Trigonal Nb2WMo2 from first principles

Nb2WMo2 was built from Ti2WMo2 (R-3m; itself made from Mo by substitution) by replacing Ti by Nb.

We optimised the atoms and lattice with plane-wave PBEsol, keeping the symmetry. For comparison we relaxed it with the machine-learned potential PET-MAD-S 1.6.

Computing times, on virtual CPUs of a shared Intel Xeon (Granite Rapids) server
Method | k-points | One run
PBEsol | 10×10×10 | 43 s on 1 CPU
r2SCAN | 10×10×10 | 2.8 min on 1 CPU
PET-MAD-S 1.6 | n/a | under 1 s on 1 CPU
One run is the wall time to compute the 5-atom cell from scratch, at fixed geometry with those k-points, plus any analysis of its bands, orbitals and charges, which differs between methods.

The plasma energy is the unscreened one, from the bands' slopes on the Fermi surface, which was sampled on a fine grid of its own, and not on the k-mesh. It is not the plasmon's energy, which is shifted by transitions between bands. Among metals that have been measured, Drude fits to optical data mostly come within 10% of such values for simple and noble metals. They are up to about 40% lower for transition metals and their compounds, and lower still for strongly correlated ones. The mean over directions is a root mean square. Spin-orbit coupling can matter with W: in tests on metals with 5d elements, it lowered the plasma energy by 5% typically and 17% at most. The resistivity is only the part that phonons cause in a perfect, ordered crystal, by the Boltzmann equation with harmonic phonons and no thermal expansion. In tests, half of 39 compounds measured 1.2 to 2 times PBEsol's, in part from their defects. A third measured more, carbides often several times as much, and a few somewhat less. Spin-orbit coupling is left out, and can matter with W: in tests with Ta, W, Re, Ir and Pt, leaving it out put the resistivity 4 to 36% low. The mean over directions is the inverse of the mean conductivity, and is near a polycrystal's value.

The crystal is trigonal (R-3m). Its primitive cell in JSON:
{"lattice_angstrom": [[2.2563, 1.3027, 4.5921], [-2.2563, 1.3027, 4.5921], [0.0, -2.6054, 4.5921]], "species": ["Nb", "Nb", "Mo", "Mo", "W"], "fractional": [[0.6016, 0.6016, 0.6016], [0.3984, 0.3984, 0.3984], [0.8028, 0.8028, 0.8028], [0.1972, 0.1972, 0.1972], [0.0, 0.0, 0.0]]}

At 0 K, PBEsol finds no imaginary vibration in a supercell of 135 atoms.

Formation energy (eV/atom): PBEsol gives −0.086, PET-MAD-S 1.6 gives −0.040
Volume per atom (Å³): PBEsol gives 16.20, PET-MAD-S 1.6 gives 16.72
Resistivity from phonons at 300 K (mean over directions), in μΩ cm: PBEsol gives 5.0
Drude plasma energy (mean over directions), in eV: PBEsol gives 7.33

It has no band gap in PBEsol, and the states at the Fermi level are mainly Nb d and Mo d.